Relaxed structures: W2Mo3S6Se4

In W2Mo3S6Se4, a fraction x of the Mo atoms was replaced by Re. Every composition used one cell of 15 atoms with 3 of these sites, and the atoms and the lattice relaxed.

W2Mo3S6Se4 (Cm), relaxed in rev-vdW-DF2 (VASP):
{"group": "Cm", "cell": {"a": 15.77, "b": 3.226, "c": 11.199, "beta": 92.22}, "sites": [["Mo", "2a", 0.1016, 0.5, 0.8013], ["Mo", "2a", 0.2999, 0.5, 0.3966], ["Mo", "2a", 0.4981, 0.5, 0.0043], ["S", "2a", 0.0472, 0.5, 0.1524], ["S", "2a", 0.0875, 0.5, 0.5855], ["S", "2a", 0.2859, 0.5, 0.1816], ["S", "2a", 0.3477, 0, 0.5443], ["S", "2a", 0.3841, 0, 0.9863], ["S", "2a", 0.4485, 0.5, 0.3503], ["Se", "2a", 0.1548, 0, 0.9613], ["Se", "2a", 0.1757, 0, 0.3726], ["Se", "2a", 0.2588, 0.5, 0.7568], ["Se", "2a", 0.4786, 0.5, 0.7777], ["W", "2a", 0.2014, 0, 0.5981], ["W", "2a", 0.4002, 0, 0.2009]]}

W2ReMo2S6Se4 (Cm), relaxed in rev-vdW-DF2 (VASP):
{"group": "Cm", "cell": {"a": 15.758, "b": 3.226, "c": 11.156, "beta": 92.2}, "sites": [["Mo", "2a", 0.1027, 0.5, 0.7979], ["Mo", "2a", 0.3005, 0.5, 0.3963], ["Re", "2a", 0.4965, 0.5, 0.0077], ["S", "2a", 0.048, 0.5, 0.1519], ["S", "2a", 0.0862, 0.5, 0.5829], ["S", "2a", 0.2863, 0.5, 0.1806], ["S", "2a", 0.3474, 0, 0.5454], ["S", "2a", 0.3843, 0, 0.9853], ["S", "2a", 0.4493, 0.5, 0.351], ["Se", "2a", 0.1533, 0, 0.9613], ["Se", "2a", 0.176, 0, 0.372], ["Se", "2a", 0.2598, 0.5, 0.7581], ["Se", "2a", 0.4784, 0.5, 0.7797], ["W", "2a", 0.2004, 0, 0.5991], ["W", "2a", 0.4008, 0, 0.2008]]}

W2Re2MoS6Se4 (Cm), relaxed in rev-vdW-DF2 (VASP):
{"group": "Cm", "cell": {"a": 15.798, "b": 3.178, "c": 11.307, "beta": 92.63}, "sites": [["Mo", "2a", 0.4919, 0.5, 0.0171], ["Re", "2a", 0.1115, 0.5, 0.7838], ["Re", "2a", 0.3015, 0.5, 0.3941], ["S", "2a", 0.0473, 0.5, 0.1586], ["S", "2a", 0.0838, 0.5, 0.5765], ["S", "2a", 0.2833, 0.5, 0.1833], ["S", "2a", 0.346, 0, 0.5423], ["S", "2a", 0.3796, 0, 0.9883], ["S", "2a", 0.448, 0.5, 0.3516], ["Se", "2a", 0.1494, 0, 0.9547], ["Se", "2a", 0.1765, 0, 0.3753], ["Se", "2a", 0.2674, 0.5, 0.7572], ["Se", "2a", 0.4851, 0.5, 0.7842], ["W", "2a", 0.1996, 0, 0.6017], ["W", "2a", 0.3991, 0, 0.2013]]}

W2Re3S6Se4 (Cm), relaxed in rev-vdW-DF2 (VASP):
{"group": "Cm", "cell": {"a": 15.762, "b": 3.161, "c": 11.385, "beta": 92.48}, "sites": [["Re", "2a", 0.1135, 0.5, 0.7804], ["Re", "2a", 0.3018, 0.5, 0.3939], ["Re", "2a", 0.4881, 0.5, 0.0238], ["S", "2a", 0.0498, 0.5, 0.1591], ["S", "2a", 0.0842, 0.5, 0.576], ["S", "2a", 0.2828, 0.5, 0.1839], ["S", "2a", 0.3479, 0, 0.5402], ["S", "2a", 0.3763, 0, 0.9872], ["S", "2a", 0.4487, 0.5, 0.3497], ["Se", "2a", 0.1434, 0, 0.9541], ["Se", "2a", 0.1763, 0, 0.3743], ["Se", "2a", 0.2691, 0.5, 0.7544], ["Se", "2a", 0.487, 0.5, 0.7948], ["W", "2a", 0.2012, 0, 0.5985], ["W", "2a", 0.3998, 0, 0.1995]]}
